Crystal record: Ir2Au5 (C2/m)

This crystal was modelled from Pt2Ag5 (C2/m) by replacing Pt by Ir, then replacing Ag by Au.

Method
Structure relaxed by r2SCAN in a DFT program. Relaxed separately: the hybrid HISS, PBEsol and the machine-learned potential PET-OMAD-S.

Computing times, on virtual CPUs of a shared AMD EPYC server
Method | k-points | One run
r2SCAN | 10×10×6 | 2.3 min on 1 CPU
PBEsol | 10×10×6 | 81 s on 1 CPU
HISS | 8×8×5 | 59 s on 6 CPUs
PET-OMAD-S | n/a | under 1 s on 1 CPU
One run is the wall time to compute the 7-atom cell from scratch, at fixed geometry with those k-points, plus any analysis of its bands, orbitals and charges, which differs between methods.

HISS tends to make a metal's bands too wide and its moments too large, so a GGA is often nearer to measurement. HISS is a doubly range-separated hybrid on PBE, with exact exchange only at middle range. The density of states is a broadened average over interpolated bands, and can be 20% or more from the value at the Fermi level itself.

Properties
Property | r2SCAN | HISS | PBEsol | PET-OMAD-S
Formation energy (eV/atom) | 0.330 | n/a | 0.316 | 0.300
Volume per atom (Å³) | 16.61 | 16.46 | 16.17 | 16.06
Bulk modulus (GPa) | n/a | n/a | 206 | 203
Density of states at E_F (states/eV per atom) | 0.82 | 0.38 | 0.92 | n/a
Shear modulus (GPa) | n/a | n/a | 42 | 41
Debye temperature from elasticity (K) | n/a | n/a | 194 | 190
Highest phonon at Γ (cm⁻¹) | 161 | n/a | 167 | 166

It has no band gap in r2SCAN, and the states at the Fermi level are mainly Ir d. It has none in HISS either.

Stability
At 0 K, r2SCAN finds no imaginary vibration at the zone centre. In r2SCAN it is unstable against its elements.

Structure
The crystal is monoclinic (C2/m). Its primitive cell in POSCAR format:
Ir2Au5
1.0
4.6081 -1.9679 0.0054
4.6081 1.9679 0.0054
-0.7682 0 6.4087
Au Ir
5 2
Direct
0 0 0
0.1502 0.1502 0.4257
0.8498 0.8498 0.5743
0.4351 0.4351 0.2858
0.5649 0.5649 0.7142
0.278 0.278 0.8797
0.722 0.722 0.1203